Relaxed structures: EuOBr

In EuOBr, a fraction x of the Eu atoms was replaced by Y. Every composition used one cell of 12 atoms with 4 of these sites, and the atoms and the lattice relaxed.

EuOBr (P4/nmm), spin-polarized, relaxed in PBEsol (VASP):
{"group": "P4/nmm", "origin": 2, "cell": {"a": 3.887, "c": 8.022}, "sites": [["Br", "2c", 0.25, 0.25, 0.3431], ["Eu", "2c", 0.25, 0.25, 0.8521], ["O", "2a", 0.25, 0.75, 0]]}

YOBr (P4/nmm), relaxed in PBEsol (VASP):
{"group": "P4/nmm", "origin": 2, "cell": {"a": 3.805, "c": 8.383}, "sites": [["Br", "2c", 0.25, 0.25, 0.3286], ["O", "2a", 0.25, 0.75, 0], ["Y", "2c", 0.25, 0.25, 0.8658]]}
